Relaxed structures: AgCu2Sn

The outermost plane of Sn on both faces of a (100) film of AgCu2Sn was replaced by Al, In or Ta. The film has 16 atoms in its cell. They relaxed, at the in-plane lattice that an earlier step gave it.

A (100) film of AgCu2Sn, about 9 Å thick (on the ordered crystal's own axes), relaxed in PBEsol:
16
Lattice="5.0296 0 0 0 5.5031 0 0 0 19.654" pbc="T T F"
Ag 4.246 1.371 6.44
Sn 1.716 5.442 6.365
Cu 1.494 2.749 6.606
Cu 4.238 4.146 6.611
Sn 3.236 2.78 8.64
Cu 3.334 0.011 8.699
Cu 0.938 1.338 8.694
Ag 0.702 4.175 8.836
Ag 4.327 1.424 10.817
Sn 1.794 0.028 11.014
Cu 1.696 2.762 10.955
Cu 4.091 4.09 10.96
Cu 0.792 1.395 13.043
Cu 3.536 5.501 13.048
Ag 0.784 4.123 13.214
Sn 3.314 2.69 13.289

A (100) film of AgCu2Sn, about 9 Å thick (on the ordered crystal's own axes), relaxed in r2SCAN:
16
Lattice="5.0296 0 0 0 5.5031 0 0 0 19.654" pbc="T T F"
Sn 1.704 5.431 6.319
Ag 4.234 1.379 6.371
Cu 1.495 2.744 6.566
Cu 4.234 4.154 6.577
Sn 3.242 2.778 8.616
Cu 3.31 0.012 8.684
Cu 0.949 1.337 8.673
Ag 0.695 4.177 8.834
Ag 4.335 1.426 10.82
Sn 1.788 0.026 11.038
Cu 1.72 2.763 10.97
Cu 4.081 4.089 10.981
Cu 0.795 1.402 13.077
Cu 3.535 5.496 13.088
Sn 3.325 2.68 13.335
Ag 0.796 4.131 13.283

A (100) film of AgCu2Sn, about 9 Å thick (on the ordered crystal's own axes), with Al for the outermost Sn, relaxed in PBEsol:
16
Lattice="5.0296 0 0 0 5.5031 0 0 0 19.9232" pbc="T T F"
Ag 4.413 1.284 6.649
Al 1.862 0.143 6.712
Cu 1.726 2.696 6.733
Cu 3.871 4.144 6.784
Ag 0.723 4.183 8.692
Cu 0.88 1.375 8.879
Sn 3.296 2.684 8.895
Cu 3.396 5.502 8.91
Cu 1.634 2.751 11.013
Cu 4.15 4.126 11.044
Sn 1.733 5.436 11.029
Ag 4.306 1.432 11.231
Cu 1.159 1.392 13.139
Al 3.168 2.895 13.211
Cu 3.304 5.448 13.19
Ag 0.616 4.036 13.275

A (100) film of AgCu2Sn, about 9 Å thick (on the ordered crystal's own axes), with Al for the outermost Sn, relaxed in r2SCAN:
16
Lattice="5.0296 0 0 0 5.5031 0 0 0 19.9232" pbc="T T F"
Ag 4.432 1.284 6.59
Al 1.867 0.157 6.661
Cu 1.754 2.696 6.69
Cu 3.855 4.158 6.755
Ag 0.728 4.187 8.658
Cu 0.898 1.373 8.858
Sn 3.322 2.668 8.877
Cu 3.364 5.49 8.904
Cu 1.666 2.738 11.019
Sn 1.708 5.419 11.046
Cu 4.132 4.125 11.065
Ag 4.302 1.435 11.266
Cu 1.175 1.407 13.168
Cu 3.276 5.447 13.233
Al 3.162 2.908 13.263
Ag 0.598 4.035 13.333

A (100) film of AgCu2Sn, about 9 Å thick (on the ordered crystal's own axes), with In for the outermost Sn, relaxed in PBEsol:
16
Lattice="5.0296 0 0 0 5.5031 0 0 0 19.9232" pbc="T T F"
In 1.753 5.434 6.417
Ag 4.276 1.342 6.593
Cu 1.511 2.738 6.743
Cu 4.239 4.139 6.734
Cu 3.392 0.024 8.83
Cu 0.9 1.365 8.829
Sn 3.22 2.782 8.802
Ag 0.716 4.188 8.925
Ag 4.314 1.437 10.998
Sn 1.809 0.031 11.122
Cu 1.638 2.776 11.094
Cu 4.13 4.116 11.094
Cu 0.791 1.388 13.189
Cu 3.519 5.49 13.18
Ag 0.754 4.093 13.33
In 3.276 2.682 13.506

A (100) film of AgCu2Sn, about 9 Å thick (on the ordered crystal's own axes), with In for the outermost Sn, relaxed in r2SCAN:
16
Lattice="5.0296 0 0 0 5.5031 0 0 0 19.9232" pbc="T T F"
In 1.732 5.412 6.324
Ag 4.262 1.344 6.521
Cu 1.51 2.728 6.703
Cu 4.244 4.14 6.689
Cu 3.365 0.037 8.793
Cu 0.911 1.363 8.802
Sn 3.219 2.791 8.775
Ag 0.707 4.198 8.923
Ag 4.323 1.446 11
Sn 1.811 0.039 11.148
Cu 1.664 2.788 11.13
Cu 4.119 4.115 11.121
Cu 0.785 1.389 13.234
Cu 3.52 5.48 13.221
Ag 0.768 4.095 13.403
In 3.298 2.661 13.599

A (100) film of AgCu2Sn, about 9 Å thick (on the ordered crystal's own axes), with Ta for the outermost Sn, relaxed in PBEsol:
16
Lattice="5.0296 0 0 0 5.5031 0 0 0 19.9232" pbc="T T F"
Ag 4.327 1.34 6.457
Cu 4.354 4.212 6.64
Cu 1.543 2.751 6.703
Ta 1.824 5.418 6.736
Sn 3.212 2.807 8.703
Cu 3.426 0.061 8.752
Cu 0.943 1.285 8.783
Ag 0.688 4.137 8.992
Ag 4.342 1.386 10.931
Cu 4.087 4.037 11.14
Sn 1.817 0.056 11.22
Cu 1.604 2.812 11.171
Cu 3.487 0 13.22
Ta 3.205 2.666 13.187
Cu 0.676 1.46 13.283
Ag 0.703 4.092 13.466

A (100) film of AgCu2Sn, about 9 Å thick (on the ordered crystal's own axes), with Ta for the outermost Sn, relaxed in r2SCAN:
16
Lattice="5.0296 0 0 0 5.5031 0 0 0 19.9232" pbc="T T F"
Ag 4.339 1.341 6.379
Cu 1.567 2.735 6.647
Cu 4.384 4.207 6.595
Ta 1.844 5.384 6.686
Cu 3.413 0.086 8.725
Cu 0.959 1.279 8.742
Sn 3.208 2.832 8.662
Ag 0.676 4.148 9.007
Ag 4.353 1.397 10.916
Cu 1.616 2.838 11.199
Cu 4.071 4.031 11.182
Sn 1.822 0.08 11.261
Ta 3.186 2.632 13.237
Cu 0.645 1.455 13.328
Cu 3.463 5.486 13.276
Ag 0.691 4.093 13.545
